LaNiZnGa2 (I-4m2)

LaNiZnGa2 was built from LaCuZnGa2 (I-4m2) by replacing Cu by Ni.

The geometry is from r2SCAN (our DFT code, 500 eV cutoff) under symmetry constraints. Single-point runs followed with PBEsol+SOC (VASP). Values from the hybrid HSE06 (our DFT code) and PBEsol (our DFT code) follow a separate relaxation.

Computing times, on virtual CPUs of a shared AMD EPYC server
Method | k-points | One run
r2SCAN (our DFT code) | 9×9×9 | 52 s on 1 CPU
PBEsol (our DFT code) | 9×9×9 | 30 s on 1 CPU
PBEsol+SOC (VASP) | 9×9×9 | not given
LAK (VASP) | 9×9×9 | not given
OFR2 (VASP) | 9×9×9 | not given
HSEsol (our DFT code) | 7×7×7 | 49 s on 4 CPUs
HSE06 (our DFT code) | 7×7×7 | 54 s on 4 CPUs
PBEsol+DMFT (w2dynamics) | 10×10×10 | not given
One run is the wall time to compute the 5-atom cell from scratch, at fixed geometry with those k-points, plus any analysis of its bands, orbitals and charges, which differs between methods. DMFT's k-points and times are for primitive cells, which can have fewer atoms, and one run covers its bands and all the iterations of its loop.

The properties listed below are for a state with no moment on Ni. HSE06 tends to make a metal's bands too wide and its moments too large, so a GGA is often nearer to measurement. The density of states is a broadened average over interpolated bands, and can be 20% or more from the value at the Fermi level itself.

The crystal is tetragonal (I-4m2). Its primitive cell in POSCAR format:
LaNiZnGa2
1.0
-4.2871 0 0
0 4.2871 0
2.1435 -2.1435 -5.036
Ni Zn Ga La
1 1 2 1
Direct
0.25 0.75 0.5
0.75 0.25 0.5
0.6279 0.6279 0.2558
0.3721 0.3721 0.7442
0 0 0

Property | r2SCAN | HSE06 | PBEsol | PBEsol+SOC
Formation energy (eV/atom) | −0.530 | −0.528 | −0.503 | n/a
Volume per atom (Å³) | 18.51 | 18.72 | 18.02 | n/a
Density of states at E_F (states/eV per atom) | 0.71 | 0.56 | 0.78 | 0.78
Highest phonon at Γ (cm⁻¹) | 227 | 230 | 232 | n/a

It has no band gap in r2SCAN, and the states at the Fermi level are mainly Ga p, La d and Ni d. It has none in HSEsol or HSE06 either. Dynamical mean-field theory (PBEsol+DMFT in w2dynamics; U = 8.5 eV and J = 0.93 eV on Ni d; no 4f states) describes the paramagnet at 600 K. Such results depend on U and J. The paramagnet is a Fermi liquid. It has a mass enhancement of 1.2 and no large unscreened d moment.

At 0 K, r2SCAN finds no imaginary vibration at the zone centre, though PBEsol finds it unstable against strain.